Relaxed structures: ZrTiTa2N4

In ZrTiTa2N4, one Ti atom in 4 was replaced by Mo, Hf or Pb. All runs used one cell of 32 atoms, in which the atoms and the lattice relaxed.

ZrTiTa2N4 (Pmm2), relaxed in PBEsol:
{"group": "Pmm2", "cell": {"a": 2.99, "b": 5.403, "c": 5.2}, "sites": [["N", "2g", 0, 0.2452, 0.9939], ["N", "2h", 0.5, 0.2417, 0.5068], ["Ta", "1a", 0, 0, 0.6699], ["Ta", "1d", 0.5, 0.5, 0.8338], ["Ti", "1c", 0.5, 0, 0.1619], ["Zr", "1b", 0, 0.5, 0.3332]]}

ZrTiTa2N4 (Pmm2), relaxed in r2SCAN+SOC:
{"group": "Pmm2", "cell": {"a": 3.002, "b": 5.452, "c": 5.225}, "sites": [["N", "2g", 0, 0.2451, 0.993], ["N", "2h", 0.5, 0.2414, 0.508], ["Ta", "1a", 0, 0, 0.6708], ["Ta", "1d", 0.5, 0.5, 0.8339], ["Ti", "1c", 0.5, 0, 0.1599], ["Zr", "1b", 0, 0.5, 0.3334]]}

ZrTiTa2N4 (Pmm2), relaxed in HSE06:
{"group": "Pmm2", "cell": {"a": 2.993, "b": 5.417, "c": 5.209}, "sites": [["N", "2g", 0, 0.2447, 0.9943], ["N", "2h", 0.5, 0.2418, 0.5071], ["Ta", "1a", 0, 0, 0.6714], ["Ta", "1d", 0.5, 0.5, 0.8336], ["Ti", "1c", 0.5, 0, 0.1579], ["Zr", "1b", 0, 0.5, 0.3343]]}

ZrTiTa2N4 (Pmm2), relaxed in HSE12:
{"group": "Pmm2", "cell": {"a": 2.988, "b": 5.411, "c": 5.203}, "sites": [["N", "2g", 0, 0.2445, 0.9945], ["N", "2h", 0.5, 0.2417, 0.507], ["Ta", "1a", 0, 0, 0.672], ["Ta", "1d", 0.5, 0.5, 0.8335], ["Ti", "1c", 0.5, 0, 0.1568], ["Zr", "1b", 0, 0.5, 0.3346]]}

Mo substituting for Ti in ZrTiTa2N4 (Pmm2), 1 in 4, relaxed in r2SCAN:
{"group": "Fmm2", "cell": {"a": 10.986, "b": 11.98, "c": 10.417}, "sites": [["Mo", "4a", 0, 0, 0.791], ["N", "8d", 0.1197, 0, 0.1195], ["N", "8d", 0.1209, 0, 0.6218], ["N", "16e", 0.12, 0.2497, 0.6214], ["N", "16e", 0.1219, 0.1257, 0.3793], ["N", "16e", 0.1227, 0.1243, 0.878], ["Ta", "8b", 0.25, 0.25, 0.4588], ["Ta", "8c", 0, 0.1253, 0.5408], ["Ta", "8c", 0, 0.1254, 0.0384], ["Ta", "8d", 0.2489, 0, 0.4578], ["Ti", "4a", 0, 0, 0.2958], ["Ti", "8c", 0, 0.2473, 0.7947], ["Zr", "16e", 0.2479, 0.125, 0.2088]]}

Mo substituting for Ti in ZrTiTa2N4 (Pmm2), 1 in 4, relaxed in PBEsol:
{"group": "Fmm2", "cell": {"a": 10.884, "b": 11.93, "c": 10.365}, "sites": [["Mo", "4a", 0, 0, 0.7912], ["N", "8d", 0.1201, 0, 0.1203], ["N", "8d", 0.1209, 0, 0.6226], ["N", "16e", 0.1204, 0.2497, 0.6218], ["N", "16e", 0.1221, 0.1256, 0.3788], ["N", "16e", 0.1226, 0.1241, 0.8775], ["Ta", "8b", 0.25, 0.25, 0.4587], ["Ta", "8c", 0, 0.1252, 0.0393], ["Ta", "8c", 0, 0.1253, 0.541], ["Ta", "8d", 0.2488, 0, 0.4579], ["Ti", "4a", 0, 0, 0.2944], ["Ti", "8c", 0, 0.2481, 0.7938], ["Zr", "16e", 0.2482, 0.1251, 0.2087]]}

Mo substituting for Ti in ZrTiTa2N4 (Pmm2), 1 in 4, relaxed in r2SCAN+SOC:
{"group": "Fmm2", "cell": {"a": 10.986, "b": 11.975, "c": 10.415}, "sites": [["Mo", "4a", 0, 0, 0.7909], ["N", "8d", 0.1197, 0, 0.1195], ["N", "8d", 0.1209, 0, 0.6217], ["N", "16e", 0.12, 0.2497, 0.6214], ["N", "16e", 0.1218, 0.1257, 0.3793], ["N", "16e", 0.1227, 0.1242, 0.878], ["Ta", "8b", 0.25, 0.25, 0.4588], ["Ta", "8c", 0, 0.1253, 0.5407], ["Ta", "8c", 0, 0.1254, 0.0384], ["Ta", "8d", 0.2488, 0, 0.4578], ["Ti", "4a", 0, 0, 0.2958], ["Ti", "8c", 0, 0.2472, 0.7947], ["Zr", "16e", 0.2479, 0.125, 0.2088]]}

Mo substituting for Ti in ZrTiTa2N4 (Pmm2), 1 in 4, relaxed in HSE06:
{"group": "Fmm2", "cell": {"a": 10.919, "b": 11.935, "c": 10.381}, "sites": [["Mo", "4a", 0, 0, 0.7906], ["N", "8d", 0.1196, 0, 0.1198], ["N", "8d", 0.1212, 0, 0.622], ["N", "16e", 0.1201, 0.2496, 0.6219], ["N", "16e", 0.1215, 0.1258, 0.3788], ["N", "16e", 0.1225, 0.1244, 0.8773], ["Ta", "8b", 0.25, 0.25, 0.459], ["Ta", "8c", 0, 0.1252, 0.5409], ["Ta", "8c", 0, 0.1255, 0.0376], ["Ta", "8d", 0.249, 0, 0.4579], ["Ti", "4a", 0, 0, 0.2974], ["Ti", "8c", 0, 0.2462, 0.7954], ["Zr", "16e", 0.2476, 0.1249, 0.2086]]}

Hf substituting for Ti in ZrTiTa2N4 (Pmm2), 1 in 4, relaxed in r2SCAN:
{"group": "Fmm2", "cell": {"a": 10.942, "b": 12.053, "c": 10.496}, "sites": [["Hf", "4a", 0, 0, 0.7935], ["N", "8d", 0.1211, 0, 0.1215], ["N", "8d", 0.1218, 0, 0.6192], ["N", "16e", 0.121, 0.25, 0.6208], ["N", "16e", 0.1227, 0.1248, 0.3782], ["N", "16e", 0.1239, 0.1266, 0.8799], ["Ta", "8b", 0.25, 0.25, 0.458], ["Ta", "8c", 0, 0.1255, 0.0422], ["Ta", "8c", 0, 0.1261, 0.5377], ["Ta", "8d", 0.2491, 0, 0.4587], ["Ti", "4a", 0, 0, 0.2944], ["Ti", "8c", 0, 0.2473, 0.2946], ["Zr", "16e", 0.2491, 0.1254, 0.2081]]}

Hf substituting for Ti in ZrTiTa2N4 (Pmm2), 1 in 4, relaxed in PBEsol:
{"group": "Fmm2", "cell": {"a": 10.845, "b": 12.001, "c": 10.446}, "sites": [["Hf", "4a", 0, 0, 0.7931], ["N", "8d", 0.1211, 0, 0.122], ["N", "8d", 0.1221, 0, 0.6192], ["N", "16e", 0.1211, 0.2499, 0.6215], ["N", "16e", 0.1227, 0.1248, 0.3778], ["N", "16e", 0.1241, 0.1269, 0.8797], ["Ta", "8b", 0.25, 0.25, 0.4583], ["Ta", "8c", 0, 0.1255, 0.0424], ["Ta", "8c", 0, 0.126, 0.5382], ["Ta", "8d", 0.2492, 0, 0.4585], ["Ti", "4a", 0, 0, 0.2937], ["Ti", "8c", 0, 0.2476, 0.2937], ["Zr", "16e", 0.2491, 0.1254, 0.2082]]}

Hf substituting for Ti in ZrTiTa2N4 (Pmm2), 1 in 4, relaxed in r2SCAN+SOC:
{"group": "Fmm2", "cell": {"a": 10.941, "b": 12.048, "c": 10.493}, "sites": [["Hf", "4a", 0, 0, 0.7935], ["N", "8d", 0.1211, 0, 0.1215], ["N", "8d", 0.1217, 0, 0.6192], ["N", "16e", 0.121, 0.25, 0.6208], ["N", "16e", 0.1227, 0.1248, 0.3782], ["N", "16e", 0.1239, 0.1266, 0.8799], ["Ta", "8b", 0.25, 0.25, 0.458], ["Ta", "8c", 0, 0.1255, 0.0422], ["Ta", "8c", 0, 0.1261, 0.5377], ["Ta", "8d", 0.2491, 0, 0.4587], ["Ti", "4a", 0, 0, 0.2944], ["Ti", "8c", 0, 0.2474, 0.2947], ["Zr", "16e", 0.2491, 0.1254, 0.2081]]}

Hf substituting for Ti in ZrTiTa2N4 (Pmm2), 1 in 4, relaxed in HSE06:
{"group": "Fmm2", "cell": {"a": 10.873, "b": 12.016, "c": 10.466}, "sites": [["Hf", "4a", 0, 0, 0.7935], ["N", "8d", 0.1213, 0, 0.1219], ["N", "8d", 0.1221, 0, 0.6191], ["N", "16e", 0.1212, 0.2499, 0.6213], ["N", "16e", 0.1226, 0.1248, 0.3776], ["N", "16e", 0.1239, 0.127, 0.8795], ["Ta", "8b", 0.25, 0.25, 0.4583], ["Ta", "8c", 0, 0.1257, 0.0422], ["Ta", "8c", 0, 0.126, 0.5372], ["Ta", "8d", 0.2493, 0, 0.4587], ["Ti", "4a", 0, 0, 0.2954], ["Ti", "8c", 0, 0.2473, 0.2957], ["Zr", "16e", 0.2491, 0.1254, 0.2077]]}

Pb substituting for Ti in ZrTiTa2N4 (Pmm2), 1 in 4, relaxed in r2SCAN:
{"group": "Fmm2", "cell": {"a": 10.952, "b": 12.193, "c": 10.66}, "sites": [["N", "8d", 0.1199, 0, 0.1202], ["N", "8d", 0.129, 0, 0.5987], ["N", "16e", 0.1204, 0.2479, 0.6242], ["N", "16e", 0.1236, 0.1246, 0.377], ["N", "16e", 0.1295, 0.1385, 0.8888], ["Pb", "4a", 0, 0, 0.7878], ["Ta", "8b", 0.25, 0.25, 0.4652], ["Ta", "8c", 0, 0.1245, 0.5324], ["Ta", "8c", 0, 0.1302, 0.0434], ["Ta", "8d", 0.2452, 0, 0.9544], ["Ti", "4a", 0, 0, 0.292], ["Ti", "8c", 0, 0.2468, 0.2974], ["Zr", "16e", 0.2497, 0.124, 0.7093]]}

Pb substituting for Ti in ZrTiTa2N4 (Pmm2), 1 in 4, relaxed in PBEsol:
{"group": "Fmm2", "cell": {"a": 10.853, "b": 12.138, "c": 10.609}, "sites": [["N", "8d", 0.1201, 0, 0.1212], ["N", "8d", 0.1295, 0, 0.5993], ["N", "16e", 0.1205, 0.2482, 0.6246], ["N", "16e", 0.1237, 0.1245, 0.3769], ["N", "16e", 0.1294, 0.1384, 0.888], ["Pb", "4a", 0, 0, 0.7878], ["Ta", "8b", 0.25, 0.25, 0.4651], ["Ta", "8c", 0, 0.1249, 0.5335], ["Ta", "8c", 0, 0.1291, 0.0433], ["Ta", "8d", 0.2449, 0, 0.9544], ["Ti", "4a", 0, 0, 0.2919], ["Ti", "8c", 0, 0.2469, 0.2958], ["Zr", "16e", 0.2497, 0.1244, 0.7093]]}

Pb substituting for Ti in ZrTiTa2N4 (Pmm2), 1 in 4, relaxed in r2SCAN+SOC:
{"group": "Fmm2", "cell": {"a": 10.949, "b": 12.191, "c": 10.658}, "sites": [["N", "8d", 0.1199, 0, 0.1201], ["N", "8d", 0.1292, 0, 0.5982], ["N", "16e", 0.1204, 0.2479, 0.6242], ["N", "16e", 0.1236, 0.1246, 0.377], ["N", "16e", 0.1296, 0.1387, 0.889], ["Pb", "4a", 0, 0, 0.7875], ["Ta", "8b", 0.25, 0.25, 0.4654], ["Ta", "8c", 0, 0.1245, 0.5325], ["Ta", "8c", 0, 0.1302, 0.0432], ["Ta", "8d", 0.245, 0, 0.9543], ["Ti", "4a", 0, 0, 0.2922], ["Ti", "8c", 0, 0.247, 0.2974], ["Zr", "16e", 0.2496, 0.124, 0.7093]]}

Pb substituting for Ti in ZrTiTa2N4 (Pmm2), 1 in 4, relaxed in HSE06:
{"group": "Fmm2", "cell": {"a": 10.886, "b": 12.151, "c": 10.626}, "sites": [["N", "8d", 0.1197, 0, 0.1208], ["N", "8d", 0.1297, 0, 0.5987], ["N", "16e", 0.1205, 0.248, 0.6245], ["N", "16e", 0.1234, 0.1245, 0.3766], ["N", "16e", 0.129, 0.1388, 0.8878], ["Pb", "4a", 0, 0, 0.7866], ["Ta", "8b", 0.25, 0.25, 0.4654], ["Ta", "8c", 0, 0.1248, 0.5324], ["Ta", "8c", 0, 0.1305, 0.0428], ["Ta", "8d", 0.2443, 0, 0.9539], ["Ti", "4a", 0, 0, 0.2953], ["Ti", "8c", 0, 0.2477, 0.3001], ["Zr", "16e", 0.2498, 0.1238, 0.7086]]}

Pb substituting for Ti in ZrTiTa2N4 (Pmm2), 1 in 4, relaxed in HSE12:
{"group": "Fmm2", "cell": {"a": 10.879, "b": 12.128, "c": 10.617}, "sites": [["N", "8d", 0.1195, 0, 0.1208], ["N", "8d", 0.1298, 0, 0.5984], ["N", "16e", 0.1203, 0.248, 0.6245], ["N", "16e", 0.1232, 0.1245, 0.3764], ["N", "16e", 0.1287, 0.1387, 0.8876], ["Pb", "4a", 0, 0, 0.7857], ["Ta", "8b", 0.25, 0.25, 0.4654], ["Ta", "8c", 0, 0.1248, 0.5321], ["Ta", "8c", 0, 0.1307, 0.0423], ["Ta", "8d", 0.2439, 0, 0.9539], ["Ti", "4a", 0, 0, 0.2978], ["Ti", "8c", 0, 0.2484, 0.3017], ["Zr", "16e", 0.2499, 0.1238, 0.7083]]}
